CuFe5Pt2 (Cmmm)

CuFe5Pt2 was derived from RuFe5Pt2 (Cmmm; itself made from Fe3Pt by substitution) by replacing Ru by Cu.

VASP relaxed the cell in PBE, with PBE PAW potentials (Fe, Cu, Pt), a 500 eV cutoff, Gaussian smearing of 0.1 eV. A copy was also relaxed with the machine-learned potential MACE-MPA-0.

Computing times, on virtual CPUs of a shared server
Method | k-points | Work | Runs | Total CPU time
PBE (VASP) | 7×7×10 | 4 cells of 8 atoms, relaxed | 29 | 7 h
MACE-MPA-0 | n/a | 4 cells of 8 atoms, relaxed, some with phonons and elastic constants | 118 | 1.6 min
This crystal was computed as one of a series. A total includes any relaxation, mostly from another method's geometry, and further runs for band edges, spin states, other properties or references, whose cells and meshes can differ.

The density of states is a broadened average over interpolated bands, and can be 20% or more from the value at the Fermi level itself. Bulk CuFe5Pt2 was computed with parallel spins. At its relaxed geometry under PBE, one antiparallel start ends about 265 meV per magnetic atom higher, and no other order was tried.

The crystal is orthorhombic (Cmmm). Its primitive cell in fractional coordinates:
a, b, c = 5.298, 5.298, 3.722 Å; α, β, γ = 90°, 90°, 93.09°
Fe 0.5 0 0
Fe 0.2449 0.7551 0.5
Fe 0.5 0.5 0
Fe 0 0.5 0
Fe 0.7551 0.2449 0.5
Cu 0 0 0
Pt 0.2511 0.2511 0.5
Pt 0.7489 0.7489 0.5

Property | PBE | MACE-MPA-0
Formation energy (eV/atom) | −0.087 | −0.073
Spin moment per atom (μB) | 1.83 | n/a
Volume per atom (Å³) | 13.04 | 13.10
Bulk modulus (GPa) | n/a | 172
Density of states at E_F (states/eV per atom) | 0.82 | n/a

It has no band gap in PBE, and the states at the Fermi level are mainly Fe d.

At 0 K, MACE-MPA-0 finds no imaginary vibration in a supercell of 64 atoms.